Relaxed structures: RbNbO3

One point defect at a time was put into RbNbO3: O vacancy (next to 1 Nb); Rb vacancy. The perfect cell has 30 atoms. Its lattice was held, and the atoms relaxed.

A neutral O vacancy (next to 1 Nb) in RbNbO3 (Amm2), 30-atom cell, relaxed in PBEsol (VASP):
29
Lattice="-3.9844 0 5.8208 -3.9844 0 -5.8208 0 -8.6905 -2.9104" pbc="T T T"
O -3.984 -7.283 -7.16
O -3.984 -4.295 -7.211
Nb -3.984 -5.856 -5.654
O -3.984 -7.215 -4.255
O -3.984 -4.287 -4.218
Rb -5.977 -5.8 -2.782
Rb -1.992 -5.8 -2.782
O -5.943 -2.854 -2.823
O -2.026 -2.854 -2.823
Rb -5.951 -0.012 -2.796
Rb -2.017 -0.012 -2.796
Nb -3.984 -3.064 -2.597
O -3.984 -1.488 -1.389
O -3.984 -7.259 -1.331
O -3.984 -4.361 -1.301
O -5.972 -5.792 0.123
Nb -3.984 -5.792 0.115
O -1.997 -5.792 0.123
Rb -6.007 -2.897 0.14
Rb -1.962 -2.897 0.14
O -6.007 -0.011 0.14
O -1.962 -0.011 0.14
Nb -3.984 -0.017 0.204
O -3.984 -7.206 1.54
O -3.984 -4.324 1.578
O -3.984 -1.423 1.551
Nb -3.984 -8.518 2.826
Nb -3.984 -2.97 3.025
O -3.984 -1.396 4.56

A neutral Rb vacancy in RbNbO3 (Amm2), 30-atom cell, spin-polarized, relaxed in PBEsol (VASP):
29
Lattice="-3.9844 0 5.8208 -3.9844 0 -5.8208 0 -8.6905 -2.9104" pbc="T T T"
O -3.983 -7.216 -7.107
O -3.986 -4.41 -7.049
Nb -4.002 -5.852 -5.851
O -3.975 -7.27 -4.174
O -3.983 -1.475 -4.195
O -3.987 -4.28 -4.139
Nb -4.002 -2.837 -2.94
Rb -5.977 -5.785 -2.83
Rb -1.992 -5.775 -2.821
Rb -1.992 0 -2.839
O -5.977 -2.895 -2.708
O -1.992 -2.868 -2.714
O -3.986 -7.216 -1.286
O -3.976 -1.421 -1.264
O -3.983 -4.41 -1.228
Nb -3.967 -5.852 -0.03
Nb -3.988 0.001 -0.046
Rb -5.977 -2.917 0.081
Rb -1.992 -2.903 0.091
O -1.992 -0.001 0.147
O -5.977 -5.822 0.195
O -1.992 -5.796 0.202
O -5.977 -0.001 0.196
O -3.994 -7.27 1.647
O -3.986 -1.475 1.625
O -3.982 -4.28 1.682
Nb -3.967 -2.837 2.881
O -3.993 -1.421 4.557
Nb -3.98 0.001 5.775
